Crystal record: Au2CuSn3 (Cm)

The starting structure is that of AuSn (P6_3/mmc), with 1/3 of the Au replaced by Cu in one ordered arrangement.

We optimised the atoms and lattice with plane-wave r2SCAN in VASP, keeping the symmetry. For comparison we relaxed it with PBEsol (VASP) and the machine-learned potential PET-OMat-S.

Computing times, on virtual CPUs of a shared Intel Xeon server
Method | k-points | One run
r2SCAN (VASP) | 7×7×3 | not given
r2SCAN (GPAW) | 7×7×3 | 9.2 min on 8 CPUs
PBEsol (VASP) | 7×7×3 | not given
PET-OMat-S | n/a | under 1 s on 1 CPU
One run is the wall time to compute the 12-atom cell from scratch, at fixed geometry with those k-points, plus any analysis of its bands, orbitals and charges, which differs between methods.

The density of states is a broadened average over interpolated bands, and can be 20% or more from the value at the Fermi level itself.

data_Au2CuSn3
_symmetry_space_group_name_H-M 'Cm'
_symmetry_Int_Tables_number 8
_cell_length_a 13.114
_cell_length_b 4.314
_cell_length_c 9.154
_cell_angle_alpha 90
_cell_angle_beta 91.5
_cell_angle_gamma 90
loop_
_atom_site_label
_atom_site_fract_x
_atom_site_fract_y
_atom_site_fract_z
Cu1 0.8239 0 0.1683
Cu2 0.6704 0 0.3221
Sn1 0.8031 0 0.8687
Sn2 0.1994 0 0.1509
Sn3 0.4579 0 0.2002
Sn4 0.8619 0 0.4617
Sn5 0.1483 0 0.509
Sn6 0.5267 0 0.8091
Au1 0.1628 0 0.8332
Au2 0.9953 0 0.0166
Au3 0.5139 0 0.4962
Au4 0.3365 0 0.6639

Formation energy (eV/atom): r2SCAN gives −0.085, PBEsol gives −0.161, PET-OMat-S gives −0.147
Volume per atom (Å³): r2SCAN gives 21.57, PBEsol gives 21.14, PET-OMat-S gives 22.40
Bulk modulus (GPa): PET-OMat-S gives 75
Density of states within 0.4 eV of E_F (states/eV per atom): r2SCAN gives 0.36, PBEsol gives 0.37

It has no band gap in r2SCAN. With 10×10×5 k-points in place of 7×7×3, r2SCAN gives a density of states within 0.4 eV of E_F of 0.33 states/eV per atom.

At 0 K, PET-OMat-S finds no imaginary vibration in a supercell of 48 atoms.